Computed properties of V2W2Mo3 (C2/m)

The starting structure is a calculated one from the Alexandria database (agm003305665).

Structure relaxed by r2SCAN in the program VASP. Relaxed separately: PBEsol (Quantum ESPRESSO) and the machine-learned potential PET-OMAD-S.

Computing times, on virtual CPUs of a shared Intel Xeon server
Method | k-points | One run
r2SCAN (VASP) | 10×10×8 | not given
r2SCAN (GPAW) | 10×10×8 | 6.5 min on 8 CPUs
PBEsol (Quantum ESPRESSO) | 10×10×8 | not given
MS-B86bl (VASP) | 10×10×8 | not given
PET-OMAD-S | n/a | under 1 s on 1 CPU
One run is the wall time to compute the 7-atom cell from scratch, at fixed geometry with those k-points, plus any analysis of its bands, orbitals and charges, which differs between methods.

The density of states is a broadened average over interpolated bands, and can be 20% or more from the value at the Fermi level itself. The k-mesh alone can make changes of about 3% in the density of states, so its trend here is hardly resolved.

The crystal is monoclinic (C2/m). Its primitive cell in POSCAR format:
V2W2Mo3
1.0
2.2049 4.6662 0.0024
-2.2049 4.6662 0.0024
0 -0.5055 5.1271
V Mo W
2 3 2
Direct
0.2844 0.2844 0.144
0.7156 0.7156 0.856
0 0 0
0.1442 0.1442 0.5753
0.8558 0.8558 0.4247
0.427 0.427 0.7165
0.573 0.573 0.2835

Formation energy (eV/atom): r2SCAN gives −0.104, PBEsol gives −0.103, PET-OMAD-S gives −0.094
Volume per atom (Å³): r2SCAN gives 15.07, PBEsol gives 14.76, PET-OMAD-S gives 14.77
Bulk modulus (GPa): PET-OMAD-S gives 248
Density of states at E_F (states/eV per atom): r2SCAN gives 0.48, PBEsol gives 0.50

It has no band gap in r2SCAN, and the states at the Fermi level are mainly V d and Mo d.

At 0 K, PET-OMAD-S finds no imaginary vibration in a supercell of 56 atoms.